Relaxed structures: NbMoS2Se2

One point defect at a time was put into NbMoS2Se2: S vacancy (next to 2 Mo and 1 Nb); H interstitial; O interstitial. The perfect cell has 24 atoms. Its lattice was held, and the atoms relaxed.

NbMoS2Se2 (Pmm2), relaxed in r2SCAN+D3(BJ):
{"group": "Pmm2", "cell": {"a": 3.321, "b": 12.507, "c": 5.748}, "sites": [["Mo", "1c", 0.5, 0, 0.8363], ["Mo", "1d", 0.5, 0.5, 0.1567], ["Nb", "1a", 0, 0, 0.3297], ["Nb", "1b", 0, 0.5, 0.6772], ["S", "2g", 0, 0.1204, 0.6722], ["S", "2h", 0.5, 0.1229, 0.1621], ["Se", "2g", 0, 0.3688, 0.3298], ["Se", "2h", 0.5, 0.3625, 0.836]]}

NbMoS2Se2 (Pmm2), relaxed in rVV10:
{"group": "Pmm2", "cell": {"a": 3.365, "b": 12.625, "c": 5.828}, "sites": [["Mo", "1c", 0.5, 0, 0.8367], ["Mo", "1d", 0.5, 0.5, 0.1573], ["Nb", "1a", 0, 0, 0.331], ["Nb", "1b", 0, 0.5, 0.6752], ["S", "2g", 0, 0.1211, 0.6725], ["S", "2h", 0.5, 0.1235, 0.1631], ["Se", "2g", 0, 0.367, 0.3292], ["Se", "2h", 0.5, 0.3612, 0.8352]]}

A neutral S vacancy (next to 2 Mo and 1 Nb) in NbMoS2Se2 (Pmm2), 24-atom cell, relaxed in r2SCAN+D3(BJ):
23
Lattice="-3.3207 0 -5.748 3.3207 0 -5.748 0 -12.5071 0" pbc="T T T"
Nb 0 -0.009 -9.673
Se 0 -7.906 -9.623
Se 0 -4.618 -9.619
Nb 0 -6.266 -7.632
S 0 -1.153 -7.623
Se -1.663 -7.97 -6.708
Se 1.663 -7.97 -6.708
Se -1.658 -4.552 -6.709
Se 1.658 -4.552 -6.709
Mo -1.748 -0.024 -6.626
Mo 1.748 -0.024 -6.626
S -1.635 -10.971 -4.798
S 1.635 -10.971 -4.798
Mo -1.66 -6.259 -4.85
Mo 1.66 -6.259 -4.85
S -1.694 -1.591 -4.812
S 1.694 -1.591 -4.812
Se 0 -7.91 -3.871
Se 0 -4.608 -3.872
Nb 0 -0.046 -3.801
S 0 -11.003 -1.869
Nb 0 -6.258 -1.897
S 0 -1.568 -1.835

A neutral S vacancy (next to 2 Mo and 1 Nb) in NbMoS2Se2 (Pmm2), 24-atom cell, relaxed in rVV10:
23
Lattice="-3.3652 0 -5.8277 3.3652 0 -5.8277 0 -12.6245 0" pbc="T T T"
Se 0 -8.009 -9.754
Se 0 -4.641 -9.75
Nb 0 -0.003 -9.799
Nb 0 -6.33 -7.746
S 0 -1.188 -7.731
Se -1.685 -8.065 -6.8
Se 1.685 -8.065 -6.8
Se -1.68 -4.582 -6.802
Se 1.68 -4.582 -6.802
Mo -1.765 -0.016 -6.724
Mo 1.765 -0.016 -6.724
S -1.658 -11.064 -4.864
S 1.658 -11.064 -4.864
Mo -1.682 -6.321 -4.908
Mo 1.682 -6.321 -4.908
S -1.715 -1.602 -4.879
S 1.715 -1.602 -4.879
Se 0 -8.01 -3.924
Se 0 -4.634 -3.925
Nb 0 -0.04 -3.857
S 0 -11.093 -1.899
Nb 0 -6.32 -1.927
S 0 -1.581 -1.867

A neutral H interstitial in NbMoS2Se2 (Pmm2), 24-atom cell, relaxed in r2SCAN+D3(BJ):
{"group": "Amm2", "cell": {"a": 12.507, "b": 6.641, "c": 11.496}, "sites": [["H", "2a", 0, 0, 0.9976], ["Mo", "4d", 0, 0.2498, 0.0754], ["Mo", "4e", 0.5, 0.2499, 0.9148], ["Nb", "2a", 0, 0, 0.3273], ["Nb", "2a", 0, 0, 0.8248], ["Nb", "2b", 0.5, 0, 0.1549], ["Nb", "2b", 0.5, 0, 0.655], ["S", "4c", 0.1218, 0, 0.6559], ["S", "4c", 0.1232, 0, 0.1607], ["S", "8f", 0.1245, 0.2474, 0.4109], ["Se", "4c", 0.3688, 0, 0.8284], ["Se", "4c", 0.3689, 0, 0.3284], ["Se", "8f", 0.3627, 0.25, 0.0753]]}

A neutral O interstitial in NbMoS2Se2 (Pmm2), 24-atom cell, relaxed in r2SCAN+D3(BJ):
25
Lattice="-3.3207 0 -5.748 3.3207 0 -5.748 0 -12.5071 0" pbc="T T T"
Nb 0.001 -0.072 -9.752
Se 0.001 -4.575 -9.441
Se 0.119 -7.924 -9.31
S -0.005 -11.079 -7.778
S 0.017 -1.58 -7.784
Nb -0.011 -6.219 -7.416
Mo -1.66 -0.105 -6.856
Mo 1.66 -0.062 -6.834
Se -1.66 -7.944 -6.478
Se -1.66 -4.463 -6.523
Se 1.66 -4.475 -6.524
Se 1.66 -7.912 -6.439
S -1.66 -11.099 -5.019
S 1.66 -11.028 -4.957
S -1.66 -1.62 -4.964
S 1.66 -1.593 -4.96
Mo -1.66 -6.18 -4.712
Mo 1.66 -6.166 -4.69
Nb -0.001 -0.072 -4.004
Se -0.001 -4.575 -3.693
Se -0.119 -7.924 -3.562
O -1.66 -8.993 -3.409
S 0.005 -11.079 -2.03
S -0.017 -1.58 -2.036
Nb 0.011 -6.219 -1.668

A neutral O interstitial in NbMoS2Se2 (Pmm2), 24-atom cell, relaxed in rVV10:
25
Lattice="-3.3652 0 -5.8277 3.3652 0 -5.8277 0 -12.6245 0" pbc="T T T"
Nb 0.002 -0.066 -9.892
Se 0.004 -4.6 -9.564
Se 0.095 -8.025 -9.43
S -0.005 -11.171 -7.895
S 0.017 -1.6 -7.903
Nb -0.009 -6.282 -7.511
Mo -1.683 -0.103 -6.959
Mo 1.683 -0.058 -6.938
Se -1.683 -8.043 -6.561
Se -1.683 -4.495 -6.603
Se 1.683 -4.487 -6.626
Se 1.683 -8.007 -6.517
S -1.683 -11.191 -5.095
S 1.683 -11.119 -5.032
S -1.683 -1.637 -5.037
S 1.683 -1.609 -5.035
Mo -1.683 -6.247 -4.77
Mo 1.683 -6.201 -4.767
Nb -0.002 -0.066 -4.064
Se -0.004 -4.6 -3.736
Se -0.095 -8.025 -3.602
O -1.683 -9.115 -3.43
S 0.005 -11.171 -2.067
S -0.017 -1.6 -2.075
Nb 0.009 -6.282 -1.683
